Relaxed structures: NaBa3BiO6

In NaBa3BiO6, a fraction x of the Bi atoms was replaced by Sb. Every composition used one cell of 22 atoms with 2 of these sites, and the atoms and the lattice relaxed.

NaBa3SbO6 (R-3c), relaxed in LDA (VASP):
{"group": "R-3c", "cell": {"a": 10.162, "c": 11.854}, "sites": [["Ba", "18e", 0, 0.351, 0.25], ["Na", "6a", 0, 0, 0.25], ["O", "36f", 0.0167, 0.1686, 0.4001], ["Sb", "6b", 0, 0, 0]]}
